Relaxed structures: GaP

Biaxial strain was applied to GaP in the (0001) plane. Positive strain is tensile. The atoms and the rest of the lattice relaxed, so that the only stress is the imposed one.

GaP (R-3m), relaxed in PBE (GPAW):
{"group": "R-3m", "cell": {"a": 3.911, "c": 19.399}, "sites": [["Ga", "6c", 0, 0, 0.4357], ["P", "6c", 0, 0, 0.0572]]}

GaP (R-3m), +1.2% biaxial strain in the (0001) plane, relaxed in PBEsol (VASP):
{"group": "R-3m", "cell": {"a": 3.874, "c": 18.993}, "sites": [["Ga", "6c", 0, 0, 0.4355], ["P", "6c", 0, 0, 0.0581]]}

GaP (R-3m), +1.2% biaxial strain in the (0001) plane, relaxed in PBE (GPAW):
{"group": "R-3m", "cell": {"a": 3.958, "c": 19.324}, "sites": [["Ga", "6c", 0, 0, 0.4354], ["P", "6c", 0, 0, 0.0575]]}

GaP (R-3m), +1.2% biaxial strain in the (0001) plane, relaxed in r2SCAN (VASP):
{"group": "R-3m", "cell": {"a": 3.884, "c": 19.048}, "sites": [["Ga", "6c", 0, 0, 0.4355], ["P", "6c", 0, 0, 0.0578]]}

GaP (R-3m), +2.4% biaxial strain in the (0001) plane, relaxed in PBEsol (VASP):
{"group": "R-3m", "cell": {"a": 3.92, "c": 18.926}, "sites": [["Ga", "6c", 0, 0, 0.4352], ["P", "6c", 0, 0, 0.0584]]}

GaP (R-3m), +2.4% biaxial strain in the (0001) plane, relaxed in PBE (GPAW):
{"group": "R-3m", "cell": {"a": 4.005, "c": 19.254}, "sites": [["Ga", "6c", 0, 0, 0.4351], ["P", "6c", 0, 0, 0.0578]]}

GaP (R-3m), +2.4% biaxial strain in the (0001) plane, relaxed in r2SCAN (VASP):
{"group": "R-3m", "cell": {"a": 3.93, "c": 18.986}, "sites": [["Ga", "6c", 0, 0, 0.4353], ["P", "6c", 0, 0, 0.0581]]}

GaP (R-3m), +3.6% biaxial strain in the (0001) plane, relaxed in PBEsol (VASP):
{"group": "R-3m", "cell": {"a": 3.966, "c": 18.865}, "sites": [["Ga", "6c", 0, 0, 0.435], ["P", "6c", 0, 0, 0.0586]]}

GaP (R-3m), +3.6% biaxial strain in the (0001) plane, relaxed in PBE (GPAW):
{"group": "R-3m", "cell": {"a": 4.052, "c": 19.189}, "sites": [["Ga", "6c", 0, 0, 0.4348], ["P", "6c", 0, 0, 0.0581]]}

GaP (R-3m), +3.6% biaxial strain in the (0001) plane, relaxed in r2SCAN (VASP):
{"group": "R-3m", "cell": {"a": 3.976, "c": 18.92}, "sites": [["Ga", "6c", 0, 0, 0.435], ["P", "6c", 0, 0, 0.0583]]}

GaP (R-3m), +3.6% biaxial strain in the (0001) plane, other dimensions held, relaxed in PBEsol (VASP):
{"group": "R-3m", "cell": {"a": 3.966, "c": 19.056}, "sites": [["Ga", "6c", 0, 0, 0.4351], ["P", "6c", 0, 0, 0.0583]]}

GaP (R-3m), +3.6% biaxial strain in the (0001) plane, other dimensions held, relaxed in PBE (GPAW):
{"group": "R-3m", "cell": {"a": 4.052, "c": 19.396}, "sites": [["Ga", "6c", 0, 0, 0.4349], ["P", "6c", 0, 0, 0.0577]]}

GaP (R-3m), +3.6% biaxial strain in the (0001) plane, other dimensions held, relaxed in r2SCAN (VASP):
{"group": "R-3m", "cell": {"a": 3.976, "c": 19.105}, "sites": [["Ga", "6c", 0, 0, 0.4352], ["P", "6c", 0, 0, 0.058]]}
